Relaxed structures: Ga4AlBP6

One point defect at a time was put into Ga4AlBP6: Al-on-B antisite; Ga vacancy (site 4 of 4). The perfect cell has 48 atoms. Its lattice was held, and the atoms relaxed.

A neutral Al-on-B antisite in Ga4AlBP6 (P3m1), 48-atom cell, relaxed in r2SCAN (doubtful: the result may have an error that comes from the set-up or the analysis):
{"group": "P3m1", "cell": {"a": 7.524, "c": 18.506}, "sites": [["Al", "1a", 0, 0, 0.6666], ["Al", "1b", "1/3", "2/3", 0.3358], ["Al", "3d", 0.3329, 0.1665, 0.3386], ["B", "3d", 0.5081, 0.0162, 0.6636], ["Ga", "1a", 0, 0, 0.1659], ["Ga", "1b", "1/3", "2/3", 0.8225], ["Ga", "1c", "2/3", "1/3", 0.5099], ["Ga", "1c", "2/3", "1/3", 0.9987], ["Ga", "3d", 0.0001, 0.5, 0.166], ["Ga", "3d", 0.1664, 0.3329, 0.9942], ["Ga", "3d", 0.1698, 0.3395, 0.5092], ["Ga", "3d", 0.3402, 0.1701, 0.8251], ["P", "1a", 0, 0, 0.0391], ["P", "1a", 0, 0, 0.5429], ["P", "1b", "1/3", "2/3", 0.2097], ["P", "1b", "1/3", "2/3", 0.6962], ["P", "1c", "2/3", "1/3", 0.3833], ["P", "1c", "2/3", "1/3", 0.8736], ["P", "3d", 0.0018, 0.5009, 0.0397], ["P", "3d", 0.1665, 0.3331, 0.8671], ["P", "3d", 0.1685, 0.337, 0.3824], ["P", "3d", 0.3333, 0.1666, 0.211], ["P", "3d", 0.363, 0.1815, 0.698], ["P", "3d", 0.5011, 0.0022, 0.5571]]}

A neutral Al-on-B antisite in Ga4AlBP6 (P3m1), 48-atom cell, relaxed in PBEsol (doubtful: the result may have an error that comes from the set-up or the analysis):
{"group": "P3m1", "cell": {"a": 7.498, "c": 18.472}, "sites": [["Al", "1a", 0, 0, 0.667], ["Al", "1b", "1/3", "2/3", 0.3355], ["Al", "3d", 0.3328, 0.1664, 0.3387], ["B", "3d", 0.5077, 0.0154, 0.6641], ["Ga", "1a", 0, 0, 0.1657], ["Ga", "1b", "1/3", "2/3", 0.8219], ["Ga", "1c", "2/3", "1/3", 0.5103], ["Ga", "1c", "2/3", "1/3", 0.9987], ["Ga", "3d", 0.1664, 0.3327, 0.9937], ["Ga", "3d", 0.1701, 0.3402, 0.5096], ["Ga", "3d", 0.3405, 0.1703, 0.8246], ["Ga", "3d", 0.5, 0, 0.1658], ["P", "1a", 0, 0, 0.0389], ["P", "1a", 0, 0, 0.5429], ["P", "1b", "1/3", "2/3", 0.2095], ["P", "1b", "1/3", "2/3", 0.6954], ["P", "1c", "2/3", "1/3", 0.3839], ["P", "1c", "2/3", "1/3", 0.8737], ["P", "3d", 0.0021, 0.5011, 0.0395], ["P", "3d", 0.1665, 0.333, 0.8667], ["P", "3d", 0.1686, 0.3373, 0.383], ["P", "3d", 0.3333, 0.1666, 0.211], ["P", "3d", 0.3646, 0.1823, 0.6976], ["P", "3d", 0.5011, 0.0022, 0.5578]]}

A neutral Ga vacancy (site 4 of 4) in Ga4AlBP6 (P3m1), 48-atom cell, relaxed in r2SCAN:
{"group": "P3m1", "cell": {"a": 7.524, "c": 18.506}, "sites": [["Al", "1b", "1/3", "2/3", 0.3384], ["Al", "3d", 0.3331, 0.1665, 0.3361], ["B", "1a", 0, 0, 0.6622], ["B", "3d", 0.0002, 0.5001, 0.6622], ["Ga", "1b", "1/3", "2/3", 0.8235], ["Ga", "1c", "2/3", "1/3", 0.5099], ["Ga", "1c", "2/3", "1/3", 0.9954], ["Ga", "3d", 0.1623, 0.3246, 0.9969], ["Ga", "3d", 0.1667, 0.3333, 0.5102], ["Ga", "3d", 0.3328, 0.1664, 0.8227], ["Ga", "3d", 0.5018, 0.0035, 0.1673], ["P", "1a", 0, 0, 0.0475], ["P", "1a", 0, 0, 0.5562], ["P", "1b", "1/3", "2/3", 0.2108], ["P", "1b", "1/3", "2/3", 0.6957], ["P", "1c", "2/3", "1/3", 0.3834], ["P", "1c", "2/3", "1/3", 0.8679], ["P", "3d", 0.0013, 0.5006, 0.0396], ["P", "3d", 0.1662, 0.3324, 0.3837], ["P", "3d", 0.1663, 0.3326, 0.8684], ["P", "3d", 0.3156, 0.1578, 0.2089], ["P", "3d", 0.3331, 0.1665, 0.6953], ["P", "3d", 0.5, 0, 0.5563]]}

A neutral Ga vacancy (site 4 of 4) in Ga4AlBP6 (P3m1), 48-atom cell, relaxed in PBEsol:
{"group": "P3m1", "cell": {"a": 7.498, "c": 18.472}, "sites": [["Al", "1b", "1/3", "2/3", 0.3382], ["Al", "3d", 0.332, 0.166, 0.3343], ["B", "1a", 0, 0, 0.6627], ["B", "3d", 0.5001, 0.0001, 0.6626], ["Ga", "1b", "1/3", "2/3", 0.8237], ["Ga", "1c", "2/3", "1/3", 0.5089], ["Ga", "1c", "2/3", "1/3", 0.9955], ["Ga", "3d", 0.1607, 0.3213, 0.9976], ["Ga", "3d", 0.1666, 0.3332, 0.5102], ["Ga", "3d", 0.3326, 0.1663, 0.8224], ["Ga", "3d", 0.5031, 0.0063, 0.1681], ["P", "1a", 0, 0, 0.0531], ["P", "1a", 0, 0, 0.5568], ["P", "1b", "1/3", "2/3", 0.2106], ["P", "1b", "1/3", "2/3", 0.6954], ["P", "1c", "2/3", "1/3", 0.3819], ["P", "1c", "2/3", "1/3", 0.8679], ["P", "3d", 0.0016, 0.5008, 0.0402], ["P", "3d", 0.1659, 0.3317, 0.3838], ["P", "3d", 0.1661, 0.3321, 0.8691], ["P", "3d", 0.302, 0.151, 0.2068], ["P", "3d", 0.3332, 0.1666, 0.6948], ["P", "3d", 0.5002, 0.0004, 0.5566]]}
